Cd3Hg5Zn2Te10 (P1)

Cd3Hg5Zn2Te10 was built from Cd4ZnTe5 (Cm; itself made from CdTe by substitution) by replacing 62.5% of the Cd by Hg in an ordered pattern.

Structure relaxed by PBEsol in the program VASP. Also run on that structure: mBJ (VASP). Relaxed separately: the machine-learned potential PET-OMAD-S.

Computing times, on virtual CPUs of a shared server
Method | k-points | One run
PBEsol (VASP) | 3×3×2 | 5.5 min on 4 CPUs
mBJ (VASP) | 3×3×2 | 3.6 min on 8 CPUs
B3LYP (VASP) | 2×2×1 | 6.3 min on 8 CPUs
PET-OMAD-S | n/a | under 1 s on 1 CPU
One run is the wall time to compute the 20-atom cell from scratch, at fixed geometry with those k-points, plus any analysis of its bands, orbitals and charges, which differs between methods.

Spin-orbit coupling is left out of the properties listed below, though the crystal holds Hg and Te.

The crystal is triclinic (P1). Its primitive cell in extended XYZ format, in Å:
20
Lattice="7.8625 -0.0008 0.0045 2.6173 -8.6668 -0.0036 -2.6392 1.5663 -9.7063" pbc="T T T"
Zn 2.623 -6.299 -3.887
Zn 1.315 -1.972 -3.886
Hg 0.006 0.002 -0.111
Hg 6.577 -5.116 -5.79
Hg 5.272 -0.779 -5.791
Hg 5.185 -3.169 -1.969
Hg 2.59 -3.95 -7.677
Cd 1.304 -4.335 -0.1
Cd 6.501 -7.502 -1.97
Cd 1.282 0.383 -7.682
Te 2.551 -3.961 -2.595
Te 1.257 0.376 -2.606
Te -1.337 -0.41 -8.288
Te -0.037 -4.74 -8.286
Te 6.686 -2.72 -4.32
Te 7.995 -7.052 -4.316
Te 6.503 -5.143 -0.456
Te 5.189 -0.8 -0.451
Te 3.901 -5.926 -6.159
Te 2.591 -1.581 -6.158

Property | PBEsol | mBJ | PET-OMAD-S
Band gap (eV) | 0.00 | 0.89 | n/a
Formation energy (eV/atom) | −0.256 | n/a | −0.255
Volume per atom (Å³) | 33.07 | n/a | 33.07
Bulk modulus (GPa) | n/a | n/a | 42

It has no band gap in PBEsol.

At 0 K, PET-OMAD-S finds no imaginary vibration in a supercell of 40 atoms. Its PBEsol energy of mixing from Cd4ZnTe5 and Hg4ZnTe5 in the Cm structure is +3 meV/atom.